Sc2CoNiO6 (P4mm)

Sc2CoNiO6 was derived from Bi2CoNiO6 (P4mm; itself made from Bi2FeCoO6 by substitution) by replacing Bi by Sc.

Method
Structure relaxed by PBEsol in the program VASP.

Computing times, on virtual CPUs of a shared server
Method | k-points | One run
PBEsol (VASP) | 9×9×4 | 2.7 min on 8 CPUs
One run is the wall time to compute the 10-atom cell from scratch, at fixed geometry with those k-points, plus any analysis of its bands, orbitals and charges, which differs between methods.

A machine-learned potential finds that this structure, once disturbed, distorts and gains at least 233 meV per atom. The density of states is a broadened average over interpolated bands, and can be 20% or more from the value at the Fermi level itself. PBEsol often misses the gap of magnetic compounds like this one. The spins were started parallel, and another order may lie lower.

Structure
{"space_group": "P4mm (No. 99)", "abc_angstrom": [3.515, 3.515, 8.518], "angles": [90, 90, 90], "sites": [["O", "1b", 0.5, 0.5, 0.0991], ["O", "1b", 0.5, 0.5, 0.5761], ["O", "2c", 0, 0.5, 0.3578], ["O", "2c", 0, 0.5, 0.8638], ["Co", "1b", 0.5, 0.5, 0.3131], ["Ni", "1b", 0.5, 0.5, 0.807], ["Sc", "1a", 0, 0, 0.0051], ["Sc", "1a", 0, 0, 0.5003]]}

Properties
Formation energy (eV/atom): PBEsol gives −1.969
Spin moment per atom (μB): PBEsol gives 0.11
Volume per atom (Å³): PBEsol gives 10.52
Density of states at E_F (states/eV per atom): PBEsol gives 0.35

It has no band gap in PBEsol, and the states at the Fermi level are mainly Co d and Ni d. The machine-learned potential SevenNet-0 has no result, as it relaxes the crystal to another structure.